Crystal record: Hg8Se3Te5 (P3m1)

Hg8Se3Te5 was modelled from Zn8Se3Te5 (P3m1; itself made from ZnTe by substitution) by replacing Zn by Hg.

We optimised the atoms and lattice with plane-wave r2SCAN in our DFT code, keeping the symmetry. For comparison we relaxed it with PBEsol (our DFT code).

Computing times, on virtual CPUs of a shared AMD EPYC server
Method | k-points | One run
r2SCAN (our DFT code) | 7×7×1 | 89 s on 2 CPUs
PBEsol (our DFT code) | 7×7×1 | 94 s on 1 CPU
MGGAC (VASP) | 7×7×1 | not given
r2SCAN+rVV10 (VASP) | 7×7×1 | not given
HSE06 (VASP) | 4×4×1 | not given
One run is the wall time to compute the 16-atom cell from scratch, at fixed geometry with those k-points, plus any analysis of its bands, orbitals and charges, which differs between methods. Semilocal runs correct the energies, forces and stresses of HSE06 (VASP) for a coarse k-mesh, and a single run's time leaves them out.

For the thermal conductivity, force constants were fitted to randomly displaced supercells, with k-meshes of their own, for the phonons' Boltzmann equation with three-phonon, four-phonon and isotope scattering. The crystal is perfect, ordered and at its 0 K volume, and conduction and scattering by electrons are left out. With PBEsol, half of about 90 measured crystals came within a fifth and nine in ten within a factor of 1.7, not counting the softest and most anharmonic, for which no value is given. Heat that tunnels between modes is added, by Wigner's formula. Where a gap was too narrow for Born charges, long-range dipole forces are left out, which in tests changed a value by up to about 10%. A random alloy can conduct several times less than an ordered one, and tens of times less if its masses differ widely.

The crystal is trigonal (P3m1). Its primitive cell in extended XYZ format, in Å:
16
Lattice="4.5443 0 0 -2.2721 3.9354 0 0 0 29.7804" pbc="T T T"
Hg 0 2.624 29.603
Hg 2.272 1.312 3.712
Hg 0 2.624 7.572
Hg 2.272 1.312 11.042
Hg 0 2.624 14.931
Hg 2.272 1.312 18.791
Hg 0 2.624 22.262
Hg 2.272 1.312 26.132
Se 0 2.624 10.252
Se 2.272 1.312 21.469
Se 2.272 1.312 28.816
Te 0 2.624 2.678
Te 2.272 1.312 6.547
Te 2.272 1.312 13.895
Te 0 2.624 17.764
Te 0 2.624 25.112

Formation energy (eV/atom): r2SCAN gives −0.200, PBEsol gives −0.150
Volume per atom (Å³): r2SCAN gives 33.29, PBEsol gives 32.37
Mean lattice thermal conductivity at 300 K (W/(m K)): PBEsol gives 0.76
Bulk modulus (GPa): PBEsol gives 44

It has no band gap in r2SCAN.

At 0 K, r2SCAN finds no imaginary vibration at the zone centre, though the machine-learned potential PET-OMAD-S finds a vibration that is very soft or unstable.